Relaxed structures: Ag2CdSiSe2Te2

Films of Ag2CdSiSe2Te2 with (110) faces were cut to different thicknesses. Each has the bulk's composition, and bare surfaces. Indices refer to the conventional cell of the ordered crystal (Fmm2). The in-plane lattice was held at the bulk's, and all atoms relaxed.

The (110) surface of Ag2CdSiSe2Te2 (Fmm2), 9.1 Å film, relaxed in HSE06:
24
Lattice="12.4002 0 0 0 6.0947 0 0 0 21.8142" pbc="T T F"
Te 8.525 2.242 5.991
Ag 10.226 0.189 6.218
Se 11.573 4.32 6.958
Ag 7.59 0.319 7.543
Si 9.904 3.173 7.902
Cd 2.886 3.059 9.036
Se 11.021 1.683 9.23
Te 8.086 4.469 9.259
Te 1.407 5.221 9.301
Se 4.627 1.36 9.579
Si 3.134 0.176 10.907
Cd 9.558 0.176 10.907
Ag 0.007 3.223 10.907
Ag 6.156 3.223 10.907
Se 4.627 5.086 12.235
Te 1.407 1.226 12.513
Te 8.086 1.978 12.555
Se 11.021 4.763 12.584
Cd 2.886 3.387 12.779
Si 9.904 3.273 13.913
Ag 7.59 0.032 14.271
Se 11.573 2.126 14.856
Ag 10.226 0.162 15.597
Te 8.525 4.204 15.823

The (110) surface of Ag2CdSiSe2Te2 (Fmm2), 9.1 Å film, relaxed in PBEsol:
24
Lattice="12.0913 0 0 0 6.0522 0 0 0 21.8142" pbc="T T F"
Te 8.186 2.254 6.168
Ag 9.858 0.25 6.572
Se 11.294 4.356 7.028
Ag 7.3 0.473 7.884
Si 9.64 3.199 8.013
Cd 2.829 2.997 9.185
Se 10.866 1.708 9.281
Te 1.362 5.19 9.274
Te 7.834 4.464 9.413
Se 4.657 1.316 9.494
Si 3.142 0.175 10.907
Cd 9.426 0.175 10.907
Ag 0.266 3.201 10.907
Ag 5.81 3.201 10.907
Se 4.657 5.085 12.32
Te 7.834 1.938 12.401
Te 1.362 1.212 12.541
Se 10.866 4.693 12.533
Cd 2.829 3.405 12.63
Si 9.64 3.203 13.801
Ag 7.3 5.929 13.931
Se 11.294 2.045 14.786
Ag 9.858 0.099 15.242
Te 8.186 4.147 15.646

The (110) surface of Ag2CdSiSe2Te2 (Fmm2), 9.1 Å film, relaxed in r2SCAN:
24
Lattice="12.3085 0 0 0 6.0969 0 0 0 21.8142" pbc="T T F"
Te 8.395 2.277 6.036
Ag 10.071 0.215 6.328
Se 11.478 4.359 6.961
Ag 7.516 0.394 7.666
Si 9.826 3.201 7.925
Cd 2.868 3.03 9.08
Se 10.975 1.711 9.24
Te 8.001 4.486 9.308
Te 1.419 5.225 9.293
Se 4.658 1.344 9.54
Si 3.171 0.176 10.907
Cd 9.525 0.176 10.907
Ag 0.128 3.224 10.907
Ag 6.045 3.224 10.907
Se 4.658 5.104 12.274
Te 1.419 1.224 12.521
Te 8.001 1.962 12.506
Se 10.975 4.738 12.574
Cd 2.868 3.419 12.734
Si 9.826 3.247 13.889
Ag 7.516 6.055 14.149
Se 11.478 2.089 14.853
Ag 10.071 0.137 15.486
Te 8.395 4.172 15.778

The (110) surface of Ag2CdSiSe2Te2 (Fmm2), 12.1 Å film, relaxed in HSE06 (doubtful: the cells may differ in a second way, such as a distortion that only some of them made, so their differences needn't come from the stated change):
32
Lattice="12.4002 0 0 0 6.0947 0 0 0 24.8391" pbc="T T F"
Te 8.148 2.234 5.873
Se 11.305 4.107 6.532
Ag 7.388 0.262 7.369
Si 9.606 3.16 7.61
Ag 11.292 0.098 7.788
Te 7.908 4.476 9.129
Se 10.69 1.937 9.329
Te 1.711 5.212 9.293
Cd 3.233 3.037 9.428
Se 4.868 1.152 9.645
Cd 9.28 0.173 10.75
Ag 0.025 3.44 10.658
Ag 6.174 3.189 10.898
Si 3.334 0.104 11.011
Te 1.728 1.67 12.187
Se 4.605 4.834 12.336
Se 10.805 4.748 12.503
Te 7.928 1.817 12.652
Si 9.534 3.383 13.828
Ag 12.374 0.298 13.941
Cd 3.08 3.314 14.089
Ag 6.225 0.047 14.181
Se 11.069 2.335 15.195
Cd 9.433 0.45 15.411
Se 4.49 1.55 15.51
Te 7.911 4.369 15.546
Te 1.708 5.106 15.711
Ag 5.092 3.389 17.051
Si 3.405 0.327 17.229
Ag 1.188 3.225 17.47
Se 5.105 5.475 18.307
Te 1.948 1.253 18.966

The (110) surface of Ag2CdSiSe2Te2 (Fmm2), 12.1 Å film, relaxed in PBEsol (doubtful: the cells may differ in a second way, such as a distortion that only some of them made, so their differences needn't come from the stated change):
32
Lattice="12.0913 0 0 0 6.0522 0 0 0 24.8391" pbc="T T F"
Te 7.895 2.096 6.058
Se 11.006 4.165 6.574
Si 9.362 3.157 7.693
Ag 6.999 0.484 7.863
Ag 11.043 0.042 8.027
Te 7.685 4.431 9.258
Te 1.588 5.234 9.252
Se 10.516 1.983 9.422
Se 4.784 1.17 9.554
Cd 3.042 3.022 9.736
Ag 0.217 3.369 10.724
Cd 9.156 0.147 10.772
Ag 5.884 3.132 10.88
Si 3.284 0.083 10.972
Te 1.702 1.63 12.278
Se 4.61 4.835 12.364
Se 10.656 4.68 12.476
Te 7.748 1.832 12.561
Si 9.33 3.38 13.867
Ag 11.93 0.331 13.959
Ag 6.262 0.094 14.115
Cd 3.11 3.315 14.067
Cd 9.088 0.441 15.103
Se 10.83 2.293 15.285
Se 4.471 1.48 15.417
Te 7.634 4.281 15.587
Te 1.639 5.084 15.581
Ag 4.998 3.42 16.812
Ag 0.953 2.979 16.976
Si 3.316 0.306 17.146
Se 4.96 5.35 18.265
Te 1.849 1.367 18.781

The (110) surface of Ag2CdSiSe2Te2 (Fmm2), 12.1 Å film, relaxed in r2SCAN (doubtful: the cells may differ in a second way, such as a distortion that only some of them made, so their differences needn't come from the stated change):
32
Lattice="12.3085 0 0 0 6.0969 0 0 0 24.8391" pbc="T T F"
Te 8.069 2.176 5.903
Se 11.199 4.145 6.531
Ag 7.291 0.34 7.549
Si 9.528 3.152 7.61
Ag 11.223 0.036 7.937
Te 7.814 4.442 9.165
Te 1.697 5.236 9.253
Se 10.626 1.958 9.363
Cd 3.222 3.057 9.52
Se 4.874 1.15 9.622
Ag 0.084 3.453 10.646
Cd 9.213 0.157 10.738
Ag 6.071 3.174 10.931
Si 3.33 0.107 10.996
Te 1.716 1.681 12.188
Se 4.592 4.851 12.358
Se 10.746 4.734 12.481
Te 7.87 1.807 12.651
Si 9.485 3.381 13.843
Ag 12.226 0.314 13.908
Cd 3.059 3.331 14.101
Ag 6.238 0.035 14.193
Se 11.028 2.338 15.217
Cd 9.377 0.431 15.319
Se 4.472 1.53 15.476
Te 7.851 4.349 15.586
Te 1.66 5.143 15.674
Ag 5.068 3.452 16.902
Si 3.374 0.336 17.229
Ag 1.136 3.148 17.29
Se 5.044 5.44 18.308
Te 1.915 1.312 18.936

The (110) surface of Ag2CdSiSe2Te2 (Fmm2), 15.1 Å film, relaxed in HSE06:
40
Lattice="12.4002 0 0 0 6.0947 0 0 0 27.864" pbc="T T F"
Te 8.572 2.229 5.923
Ag 10.257 0.162 6.181
Se 11.607 4.317 6.984
Ag 7.582 0.313 7.452
Si 9.913 3.166 7.855
Se 10.986 1.644 9.207
Te 8.07 4.459 9.176
Te 1.501 5.242 9.363
Se 4.69 1.226 9.545
Cd 2.842 2.945 9.487
Cd 9.484 0.162 10.842
Ag 6.183 3.118 10.753
Ag 12.359 3.256 10.75
Si 3.28 0.066 10.963
Se 4.703 4.87 12.222
Te 1.782 1.623 12.301
Te 7.972 1.892 12.534
Se 10.878 4.582 12.576
Ag 6.2 0.264 13.932
Ag 12.275 0.264 13.932
Cd 3.33 3.311 13.932
Si 9.521 3.311 13.932
Se 10.878 2.04 15.288
Te 7.972 4.73 15.33
Se 4.703 1.752 15.642
Te 1.782 4.999 15.563
Si 3.28 0.461 16.901
Cd 9.484 0.365 17.022
Ag 12.359 3.366 17.114
Ag 6.183 3.504 17.111
Se 4.69 5.396 18.319
Cd 2.842 3.677 18.377
Te 1.501 1.38 18.5
Te 8.07 2.163 18.688
Se 10.986 4.978 18.657
Si 9.913 3.456 20.009
Ag 7.582 0.214 20.412
Se 11.607 2.305 20.88
Ag 10.257 0.366 21.683
Te 8.572 4.393 21.941

The (110) surface of Ag2CdSiSe2Te2 (Fmm2), 15.1 Å film, relaxed in PBEsol:
40
Lattice="12.0913 0 0 0 6.0522 0 0 0 27.864" pbc="T T F"
Te 8.099 2.268 6.223
Ag 9.712 0.219 6.654
Se 11.249 4.377 7.05
Ag 7.143 0.561 7.994
Si 9.6 3.217 8.022
Se 10.786 1.654 9.27
Te 1.407 5.197 9.295
Te 7.835 4.507 9.43
Se 4.682 1.195 9.472
Cd 2.821 2.932 9.612
Ag 5.969 3.022 10.79
Ag 0.142 3.183 10.778
Si 3.242 0.018 10.91
Cd 9.381 0.192 10.973
Se 4.698 4.83 12.232
Te 1.799 1.586 12.337
Te 7.795 1.874 12.554
Se 10.776 4.523 12.565
Ag 6.07 0.262 13.932
Ag 12.018 0.262 13.932
Cd 3.345 3.288 13.932
Si 9.365 3.288 13.932
Se 10.776 2.053 15.299
Te 7.795 4.702 15.31
Te 1.799 4.99 15.527
Se 4.698 1.746 15.632
Cd 9.381 0.332 16.891
Si 3.242 0.506 16.954
Ag 0.142 3.393 17.086
Ag 5.969 3.553 17.073
Cd 2.821 3.644 18.252
Te 7.835 2.069 18.434
Se 4.682 5.381 18.392
Te 1.407 1.379 18.569
Se 10.786 4.922 18.594
Si 9.6 3.359 19.842
Ag 7.143 6.015 19.87
Se 11.249 2.199 20.814
Ag 9.712 0.305 21.209
Te 8.099 4.308 21.64

The (110) surface of Ag2CdSiSe2Te2 (Fmm2), 15.1 Å film, relaxed in r2SCAN:
40
Lattice="12.3085 0 0 0 6.0969 0 0 0 27.864" pbc="T T F"
Te 8.36 2.274 6.009
Ag 10.003 0.183 6.307
Se 11.462 4.365 6.953
Ag 7.441 0.422 7.66
Si 9.803 3.208 7.878
Se 10.921 1.665 9.189
Te 7.994 4.493 9.27
Te 1.502 5.249 9.323
Se 4.707 1.218 9.509
Cd 2.829 2.932 9.514
Ag 0.051 3.227 10.717
Ag 6.134 3.067 10.771
Si 3.293 0.054 10.939
Cd 9.481 0.175 10.876
Se 4.716 4.865 12.214
Te 1.796 1.611 12.309
Te 7.945 1.881 12.553
Se 10.88 4.559 12.559
Ag 6.154 0.264 13.932
Ag 12.19 0.264 13.932
Cd 3.347 3.312 13.932
Si 9.507 3.312 13.932
Se 10.88 2.065 15.305
Te 7.945 4.744 15.311
Se 4.716 1.76 15.65
Te 1.796 5.013 15.555
Si 3.293 0.474 16.925
Cd 9.481 0.352 16.988
Ag 0.051 3.397 17.147
Ag 6.134 3.558 17.093
Cd 2.829 3.692 18.35
Se 4.707 5.406 18.354
Te 1.502 1.376 18.541
Te 7.994 2.132 18.594
Se 10.921 4.959 18.675
Si 9.803 3.417 19.986
Ag 7.441 0.106 20.204
Se 11.462 2.26 20.911
Ag 10.003 0.344 21.557
Te 8.36 4.351 21.855
